Relaxed structures: Fe3CoNi8

Biaxial strain was applied to Fe3CoNi8 in the (010) plane. Positive strain is tensile. The atoms and the rest of the lattice relaxed, so that the only stress is the imposed one.

Fe3CoNi8 (P2/m), -1.5% biaxial strain in the (010) plane, spin-polarized, relaxed in LDA:
{"group": "P2/m", "cell": {"a": 4.807, "b": 3.493, "c": 7.577, "beta": 107.89}, "sites": [["Co", "1f", 0, 0.5, 0.5], ["Fe", "1d", 0.5, 0, 0], ["Fe", "2m", 0.1636, 0, 0.3353], ["Ni", "1a", 0, 0, 0], ["Ni", "1h", 0.5, 0.5, 0.5], ["Ni", "2m", 0.3357, 0, 0.6669], ["Ni", "2n", 0.1684, 0.5, 0.8333], ["Ni", "2n", 0.3306, 0.5, 0.1661]]}

Fe3CoNi8 (P2/m), +1.5% biaxial strain in the (010) plane, spin-polarized, relaxed in LDA:
{"group": "P2/m", "cell": {"a": 4.953, "b": 3.373, "c": 7.808, "beta": 107.89}, "sites": [["Co", "1f", 0, 0.5, 0.5], ["Fe", "1d", 0.5, 0, 0], ["Fe", "2m", 0.1643, 0, 0.3353], ["Ni", "1a", 0, 0, 0], ["Ni", "1h", 0.5, 0.5, 0.5], ["Ni", "2m", 0.3345, 0, 0.6665], ["Ni", "2n", 0.1676, 0.5, 0.8334], ["Ni", "2n", 0.3313, 0.5, 0.166]]}

Fe3CoNi8 (P2/m), +3% biaxial strain in the (010) plane, spin-polarized, relaxed in LDA:
{"group": "P2/m", "cell": {"a": 5.027, "b": 3.31, "c": 7.923, "beta": 107.89}, "sites": [["Co", "1f", 0, 0.5, 0.5], ["Fe", "1d", 0.5, 0, 0], ["Fe", "2m", 0.1647, 0, 0.3353], ["Ni", "1a", 0, 0, 0], ["Ni", "1h", 0.5, 0.5, 0.5], ["Ni", "2m", 0.3341, 0, 0.6663], ["Ni", "2n", 0.1673, 0.5, 0.8335], ["Ni", "2n", 0.3316, 0.5, 0.1659]]}

Fe3CoNi8 (P2/m), +3% biaxial strain in the (010) plane, other dimensions held, spin-polarized, relaxed in LDA:
{"group": "P2/m", "cell": {"a": 5.027, "b": 3.433, "c": 7.923, "beta": 107.89}, "sites": [["Co", "1f", 0, 0.5, 0.5], ["Fe", "1d", 0.5, 0, 0], ["Fe", "2m", 0.1641, 0, 0.3356], ["Ni", "1a", 0, 0, 0], ["Ni", "1h", 0.5, 0.5, 0.5], ["Ni", "2m", 0.3343, 0, 0.6663], ["Ni", "2n", 0.1676, 0.5, 0.8334], ["Ni", "2n", 0.3313, 0.5, 0.1659]]}
